Relaxed structures: Ti3Pd5

The amount of Cd in Ti3Pd5 was varied, by putting it in place of one Ti atom (next to 9 Pd and 5 Ti) in cells of 32 and 16 atoms. In each cell the atoms and the lattice relaxed.

Cd substituting for Ti (next to 9 Pd and 5 Ti) in Ti3Pd5 (P4/mmm), 8.33% Cd, relaxed in r2SCAN (our DFT code):
{"group": "I4mm", "cell": {"a": 6.534, "c": 23.129}, "sites": [["Cd", "2a", 0, 0, 0.94], ["Pd", "2a", 0, 0, 0.1912], ["Pd", "2a", 0, 0, 0.3085], ["Pd", "2a", 0, 0, 0.6892], ["Pd", "2a", 0, 0, 0.8068], ["Pd", "4b", 0, 0.5, 0.1905], ["Pd", "4b", 0, 0.5, 0.3088], ["Pd", "8c", 0.2285, 0.2285, 0.5014], ["Pd", "8c", 0.2455, 0.2455, 0.1212], ["Pd", "8c", 0.2464, 0.2464, 0.3776], ["Ti", "2a", 0, 0, 0.0661], ["Ti", "2a", 0, 0, 0.429], ["Ti", "2a", 0, 0, 0.5711], ["Ti", "4b", 0, 0.5, 0.0676], ["Ti", "4b", 0, 0.5, 0.4318], ["Ti", "8c", 0.2499, 0.2499, 0.75]]}

Cd substituting for Ti (next to 9 Pd and 5 Ti) in Ti3Pd5 (P4/mmm), 8.33% Cd, relaxed in PBEsol (our DFT code):
{"group": "I4mm", "cell": {"a": 6.501, "c": 22.879}, "sites": [["Cd", "2a", 0, 0, 0.9399], ["Pd", "2a", 0, 0, 0.1913], ["Pd", "2a", 0, 0, 0.3091], ["Pd", "2a", 0, 0, 0.6889], ["Pd", "2a", 0, 0, 0.8069], ["Pd", "4b", 0, 0.5, 0.1902], ["Pd", "4b", 0, 0.5, 0.3091], ["Pd", "8c", 0.229, 0.229, 0.5013], ["Pd", "8c", 0.245, 0.245, 0.1214], ["Pd", "8c", 0.2468, 0.2468, 0.3774], ["Ti", "2a", 0, 0, 0.0657], ["Ti", "2a", 0, 0, 0.4289], ["Ti", "2a", 0, 0, 0.5713], ["Ti", "4b", 0, 0.5, 0.0677], ["Ti", "4b", 0, 0.5, 0.4317], ["Ti", "8c", 0.25, 0.25, 0.7501]]}

Cd substituting for Ti (next to 9 Pd and 5 Ti) in Ti3Pd5 (P4/mmm), 8.33% Cd, relaxed in r2SCAN+SOC (our DFT code):
{"group": "I4mm", "cell": {"a": 6.534, "c": 23.127}, "sites": [["Cd", "2a", 0, 0, 0.4399], ["Pd", "2a", 0, 0, 0.1892], ["Pd", "2a", 0, 0, 0.3068], ["Pd", "2a", 0, 0, 0.6912], ["Pd", "2a", 0, 0, 0.8086], ["Pd", "4b", 0, 0.5, 0.1904], ["Pd", "4b", 0, 0.5, 0.3088], ["Pd", "8c", 0.2286, 0.2286, 0.0014], ["Pd", "8c", 0.2454, 0.2454, 0.6212], ["Pd", "8c", 0.2464, 0.2464, 0.8776], ["Ti", "2a", 0, 0, 0.0711], ["Ti", "2a", 0, 0, 0.5661], ["Ti", "2a", 0, 0, 0.929], ["Ti", "4b", 0, 0.5, 0.0676], ["Ti", "4b", 0, 0.5, 0.4318], ["Ti", "8c", 0.25, 0.25, 0.2501]]}

Cd substituting for Ti (next to 9 Pd and 5 Ti) in Ti3Pd5 (P4/mmm), 8.33% Cd, relaxed in HISS (our DFT code):
{"group": "I4mm", "cell": {"a": 6.483, "c": 23.274}, "sites": [["Cd", "2a", 0, 0, 0.4397], ["Pd", "2a", 0, 0, 0.1898], ["Pd", "2a", 0, 0, 0.3066], ["Pd", "2a", 0, 0, 0.691], ["Pd", "2a", 0, 0, 0.8075], ["Pd", "4b", 0, 0.5, 0.1909], ["Pd", "4b", 0, 0.5, 0.308], ["Pd", "8c", 0.2286, 0.2286, 0.0016], ["Pd", "8c", 0.2451, 0.2451, 0.8782], ["Pd", "8c", 0.2466, 0.2466, 0.6206], ["Ti", "2a", 0, 0, 0.0707], ["Ti", "2a", 0, 0, 0.5666], ["Ti", "2a", 0, 0, 0.9293], ["Ti", "4b", 0, 0.5, 0.0675], ["Ti", "4b", 0, 0.5, 0.4321], ["Ti", "8c", 0.25, 0.25, 0.2499]]}

Cd substituting for Ti (next to 9 Pd and 5 Ti) in Ti3Pd5 (P4/mmm), 8.33% Cd, relaxed in HSE06 (our DFT code):
{"group": "I4mm", "cell": {"a": 6.513, "c": 23.191}, "sites": [["Cd", "2a", 0, 0, 0.4397], ["Pd", "2a", 0, 0, 0.1895], ["Pd", "2a", 0, 0, 0.3065], ["Pd", "2a", 0, 0, 0.6911], ["Pd", "2a", 0, 0, 0.8079], ["Pd", "4b", 0, 0.5, 0.1907], ["Pd", "4b", 0, 0.5, 0.3084], ["Pd", "8c", 0.2284, 0.2284, 0.0015], ["Pd", "8c", 0.2453, 0.2453, 0.878], ["Pd", "8c", 0.2461, 0.2461, 0.6208], ["Ti", "2a", 0, 0, 0.0708], ["Ti", "2a", 0, 0, 0.5667], ["Ti", "2a", 0, 0, 0.9291], ["Ti", "4b", 0, 0.5, 0.0676], ["Ti", "4b", 0, 0.5, 0.4318], ["Ti", "8c", 0.2499, 0.2499, 0.25]]}

Cd substituting for Ti (next to 9 Pd and 5 Ti) in Ti3Pd5 (P4/mmm), 16.7% Cd, relaxed in r2SCAN (our DFT code):
16
Lattice="-3.2623 3.2623 0 -3.2623 -3.2623 0 0 -3.2623 11.6549" pbc="T T T"
Pd -1.631 -1.631 1.303
Pd -4.893 -1.631 1.351
Pd -3.262 -3.262 2.929
Pd -3.262 0 2.929
Ti -4.893 -1.631 4.177
Cd -1.631 -1.631 4.357
Pd -3.262 -3.262 5.92
Pd -3.262 0 5.92
Ti -4.893 -1.631 7.437
Ti -1.631 -1.631 7.411
Pd -3.262 -3.262 8.67
Pd -3.262 0 8.67
Pd -4.893 -1.631 10.247
Pd -1.631 -1.631 10.274
Ti -3.262 -3.262 11.65
Ti -3.262 0 11.65

Cd substituting for Ti (next to 9 Pd and 5 Ti) in Ti3Pd5 (P4/mmm), 16.7% Cd, relaxed in PBEsol (our DFT code):
16
Lattice="-3.2462 3.2462 0 -3.2462 -3.2462 0 0 -3.2462 11.5243" pbc="T T T"
Pd -4.869 -1.623 1.345
Pd -1.623 -1.623 1.294
Pd -3.246 -3.246 2.891
Pd -3.246 0 2.891
Ti -4.869 -1.623 4.133
Cd -1.623 -1.623 4.307
Pd -3.246 -3.246 5.851
Pd -3.246 0 5.851
Ti -1.623 -1.623 7.328
Ti -4.869 -1.623 7.353
Pd -3.246 -3.246 8.577
Pd -3.246 0 8.577
Pd -4.869 -1.623 10.125
Pd -1.623 -1.623 10.155
Ti -3.246 -3.246 11.521
Ti -3.246 0 11.521

Cd substituting for Ti (next to 9 Pd and 5 Ti) in Ti3Pd5 (P4/mmm), 16.7% Cd, relaxed in r2SCAN+SOC (our DFT code):
16
Lattice="-3.2621 3.2621 0 -3.2621 -3.2621 0 0 -3.2621 11.654" pbc="T T T"
Pd -1.631 -1.631 1.305
Pd -4.893 -1.631 1.351
Pd -3.262 -3.262 2.928
Pd -3.262 0 2.928
Ti -4.893 -1.631 4.178
Cd -1.631 -1.631 4.356
Pd -3.262 -3.262 5.919
Pd -3.262 0 5.919
Ti -4.893 -1.631 7.437
Ti -1.631 -1.631 7.41
Pd -3.262 -3.262 8.67
Pd -3.262 0 8.67
Pd -4.893 -1.631 10.247
Pd -1.631 -1.631 10.272
Ti -3.262 -3.262 11.649
Ti -3.262 0 11.649

Cd substituting for Ti (next to 9 Pd and 5 Ti) in Ti3Pd5 (P4/mmm), 16.7% Cd, relaxed in HISS (our DFT code):
16
Lattice="-3.2334 3.2334 0 -3.2334 -3.2334 0 0 -3.2334 11.761" pbc="T T T"
Pd -4.85 -1.617 1.339
Pd -1.617 -1.617 1.307
Pd -3.233 -3.233 2.967
Pd -3.233 0 2.967
Ti -4.85 -1.617 4.199
Cd -1.617 -1.617 4.408
Pd -3.233 -3.233 5.986
Pd -3.233 0 5.986
Ti -4.85 -1.617 7.503
Ti -1.617 -1.617 7.476
Pd -3.233 -3.233 8.737
Pd -3.233 0 8.737
Pd -4.85 -1.617 10.358
Pd -1.617 -1.617 10.375
Ti -3.233 -3.233 11.753
Ti -3.233 0 11.753

Cd substituting for Ti (next to 9 Pd and 5 Ti) in Ti3Pd5 (P4/mmm), 16.7% Cd, relaxed in HSE06 (our DFT code):
16
Lattice="-3.2492 3.2492 0 -3.2492 -3.2492 0 0 -3.2492 11.7138" pbc="T T T"
Pd -4.874 -1.625 1.344
Pd -1.625 -1.625 1.3
Pd -3.249 -3.249 2.949
Pd -3.249 0 2.949
Ti -4.874 -1.625 4.18
Cd -1.625 -1.625 4.386
Pd -3.249 -3.249 5.96
Pd -3.249 0 5.96
Ti -4.874 -1.625 7.476
Ti -1.625 -1.625 7.451
Pd -3.249 -3.249 8.707
Pd -3.249 0 8.707
Pd -4.874 -1.625 10.308
Pd -1.625 -1.625 10.332
Ti -3.249 -3.249 11.707
Ti -3.249 0 11.707

Cd substituting for Ti (next to 9 Pd and 5 Ti) in Ti3Pd5 (P4/mmm), 16.7% Cd, relaxed in LDA (SIESTA):
16
Lattice="-3.219 3.219 0 -3.219 -3.219 0 0 -3.219 11.4002" pbc="T T T"
Pd -4.829 -1.61 1.332
Pd -1.61 -1.61 1.286
Pd -3.219 -3.219 2.852
Pd -3.219 0 2.852
Ti -4.829 -1.61 4.095
Cd -1.61 -1.61 4.26
Pd -3.219 -3.219 5.788
Pd -3.219 0 5.788
Ti -1.61 -1.61 7.247
Ti -4.829 -1.61 7.271
Pd -3.219 -3.219 8.49
Pd -3.219 0 8.49
Pd -4.829 -1.61 10.017
Pd -1.61 -1.61 10.041
Ti -3.219 -3.219 11.397
Ti -3.219 0 11.397
